Relaxed structures: GaSF

Sheets with different numbers of (0001) layers were taken from layered GaSF, stacked as in the bulk. Indices refer to the conventional cell of the ordered crystal (P3m1). Each sheet stands free in vacuum, and its atoms and in-plane lattice relaxed.

GaSF (P3m1), relaxed in r2SCAN+D3(BJ):
{"group": "P3m1", "cell": {"a": 3.635, "c": 5.015}, "sites": [["F", "1a", 0, 0, 0.6537], ["Ga", "1a", 0, 0, 0.0041], ["S", "1b", "1/3", "2/3", 0.1861]]}

A sheet of GaSF (P3m1), 1 layer, relaxed in r2SCAN+D3(BJ):
3
Lattice="3.62 0 0 -1.81 3.1351 0 0 0 15.73" pbc="T T F"
F 0 0 6.534
Ga 0 0 8.254
S 0 2.09 9.237

A sheet of GaSF (P3m1), 1 layer, relaxed in rVV10:
3
Lattice="3.6734 0 0 -1.8367 3.1813 0 0 0 15.73" pbc="T T F"
F 0 0 6.505
Ga 0 0 8.257
S 0 2.121 9.264

A sheet of GaSF (P3m1), 2 layers, relaxed in r2SCAN+D3(BJ):
6
Lattice="3.6217 0 0 -1.8108 3.1364 0 0 0 20.726" pbc="T T F"
F 0 0 6.347
Ga 0 0 8.066
S 0 2.091 9.046
F 0 0 11.72
Ga 0 0 13.44
S 0 2.091 14.421

A sheet of GaSF (P3m1), 2 layers, relaxed in rVV10:
6
Lattice="3.6772 0 0 -1.8386 3.1845 0 0 0 20.726" pbc="T T F"
F 0 0 6.345
Ga 0 0 8.097
S 0 2.123 9.1
F 0 0 11.661
Ga 0 0 13.415
S 0 2.123 14.42

A sheet of GaSF (P3m1), 4 layers, relaxed in r2SCAN+D3(BJ):
12
Lattice="3.6273 0 0 -1.8137 3.1414 0 0 0 30.7181" pbc="T T F"
F 0 0 6.175
Ga 0 0 7.896
S 0 2.094 8.88
F 0 0 11.426
Ga 0 0 13.162
S 0 2.094 14.111
F 0 0 16.642
Ga 0 0 18.379
S 0 2.094 19.326
F 0 0 21.868
Ga 0 0 23.605
S 0 2.094 24.56

A sheet of GaSF (P3m1), 4 layers, relaxed in rVV10:
12
Lattice="3.6826 0 0 -1.8413 3.1892 0 0 0 30.7181" pbc="T T F"
F 0 0 6.204
Ga 0 0 7.958
S 0 2.126 8.969
F 0 0 11.412
Ga 0 0 13.185
S 0 2.126 14.154
F 0 0 16.591
Ga 0 0 18.365
S 0 2.126 19.334
F 0 0 21.777
Ga 0 0 23.551
S 0 2.126 24.53
